Relaxed structures: Bi3SbSe3Te3

In a sheet of Bi3SbSe3Te3, one Bi atom in 6 (site 1 of 3) was replaced by Ti or Sn. All runs used one cell of 20 atoms, in which the atoms and the in-plane lattice relaxed.

Ti substituting for Bi (site 1 of 3) in a sheet of Bi3SbSe3Te3, 1 in 6, spin-polarized, relaxed in PBEsol (GPAW):
20
Lattice="-8.3739 0 0 4.187 -7.233 0 0 0 20.4633" pbc="T T F"
Te -4.227 -2.476 6.567
Te 0.04 -2.476 6.567
Se 2.093 -5.941 6.812
Se -2.093 -5.997 6.877
Sb -4.189 -4.861 8.294
Sb 0.002 -4.861 8.294
Bi -2.093 -1.188 8.277
Bi -6.28 -1.196 8.365
Te -2.093 -3.635 10.282
Te 0.107 -7.143 10.437
Te 4.08 -7.143 10.437
Te 2.093 -3.756 10.391
Ti 2.093 -6.012 12.309
Bi -2.093 -6.051 12.429
Bi -4.209 -2.397 12.36
Bi 0.022 -2.397 12.36
Se -2.093 -0.903 13.626
Se -4.46 -4.957 13.657
Se 0.273 -4.957 13.657
Se -6.28 -1.216 13.909

Sn substituting for Bi (site 1 of 3) in a sheet of Bi3SbSe3Te3, 1 in 6, spin-polarized, relaxed in PBEsol (GPAW):
20
Lattice="-8.3527 0 0 4.1764 -7.2498 0 0 0 20.4633" pbc="T T F"
Te -4.175 -2.506 6.494
Te -0.002 -2.506 6.494
Se -2.088 -5.958 6.791
Se 2.088 -5.97 6.77
Bi -2.088 -1.192 8.247
Sb -4.174 -4.854 8.258
Sb -0.002 -4.854 8.258
Bi -6.265 -1.19 8.285
Te -4.192 -7.219 10.347
Te 0.015 -7.219 10.347
Te 2.088 -3.658 10.291
Te -2.088 -3.647 10.266
Bi -2.088 -6.049 12.432
Sn 2.088 -6.039 12.399
Bi -4.185 -2.409 12.367
Bi 0.008 -2.409 12.367
Se -2.088 -1.124 13.845
Se -4.257 -4.864 13.865
Se 0.081 -4.864 13.865
Se -6.265 -1.216 13.921
